Relaxed structures: TaNbN2

Films of TaNbN2 with (100) faces were cut to different thicknesses. Each has the bulk's composition, and bare surfaces. Indices refer to the conventional cell of the ordered crystal (Imm2). On the tetragonal axes of the simpler crystal in which Nb and Ta aren't told apart, (100) is of the type {100}. The in-plane lattice was held at the bulk's, and all atoms relaxed.

TaNbN2 (Imm2), relaxed in PBEsol (VASP):
{"group": "Imm2", "cell": {"a": 2.887, "b": 2.888, "c": 10.222}, "sites": [["N", "2a", 0, 0, 0.0839], ["N", "2b", 0, 0.5, 0.3305], ["Nb", "2a", 0, 0, 0.5008], ["Ta", "2b", 0, 0.5, 0.75]]}

The (100) surface of TaNbN2 (Imm2), 4.3 Å film, relaxed in PBEsol (VASP):
12
Lattice="2.8884 0 0 0 10.2217 0 0 0 15.8871" pbc="T T F"
Ta 0 7.79 6.507
Nb 1.444 0.066 6.573
N 0 1.508 6.631
N 1.444 4.235 6.768
Ta 1.444 2.55 7.944
Nb 0 5.139 7.944
N 1.444 6.957 7.944
N 0 9.308 7.944
N 1.444 4.235 9.119
Nb 1.444 0.066 9.314
N 0 1.508 9.256
Ta 0 7.79 9.38

The (100) surface of TaNbN2 (Imm2), 5.8 Å film, relaxed in PBEsol (VASP):
16
Lattice="2.8884 0 0 0 10.2217 0 0 0 17.3306" pbc="T T F"
N 0 1.486 6.595
Ta 0 7.827 6.609
Nb 1.444 10.209 6.623
N 1.444 4.241 6.7
Ta 1.444 2.556 7.757
Nb 0 5.128 7.829
N 1.444 6.94 7.993
N 0 9.343 8.034
N 0 1.83 9.338
N 1.444 4.232 9.297
Nb 1.444 0.018 9.502
Ta 0 7.667 9.574
N 0 9.351 10.631
Ta 1.444 2.716 10.721
Nb 0 5.099 10.708
N 1.444 6.597 10.735

The (100) surface of TaNbN2 (Imm2), 7.2 Å film, relaxed in PBEsol (VASP):
20
Lattice="2.8884 0 0 0 10.2217 0 0 0 18.7742" pbc="T T F"
Ta 0 7.802 6.508
Nb 1.444 0.042 6.571
N 0 1.519 6.645
N 1.444 4.212 6.788
Ta 1.444 2.551 7.861
Nb 0 5.117 7.877
N 1.444 6.913 7.926
N 0 9.33 7.965
N 0 1.741 9.387
N 1.444 4.291 9.387
Ta 0 7.671 9.387
Nb 1.444 10.204 9.387
N 1.444 6.913 10.849
N 0 9.33 10.809
Ta 1.444 2.551 10.914
Nb 0 5.117 10.897
N 1.444 4.212 11.986
N 0 1.519 12.129
Nb 1.444 0.042 12.203
Ta 0 7.802 12.266

The (100) surface of TaNbN2 (Imm2), 8.7 Å film, relaxed in PBEsol (VASP):
24
Lattice="2.8884 0 0 0 10.2217 0 0 0 20.2177" pbc="T T F"
Nb 1.444 0.009 6.603
N 0 1.496 6.603
Ta 0 7.788 6.567
N 1.444 4.225 6.758
Ta 1.444 2.542 7.792
Nb 0 5.13 7.852
N 1.444 6.917 7.987
N 0 9.331 8.014
N 0 1.749 9.344
N 1.444 4.288 9.372
Nb 1.444 10.216 9.428
Ta 0 7.682 9.451
Ta 1.444 2.571 10.767
Nb 0 5.106 10.789
N 0 9.399 10.846
N 1.444 6.86 10.874
N 0 1.806 12.231
N 1.444 4.22 12.204
Nb 1.444 0.019 12.365
Ta 0 7.653 12.425
N 0 9.336 13.46
Nb 0 5.12 13.615
N 1.444 6.607 13.615
Ta 1.444 2.677 13.651
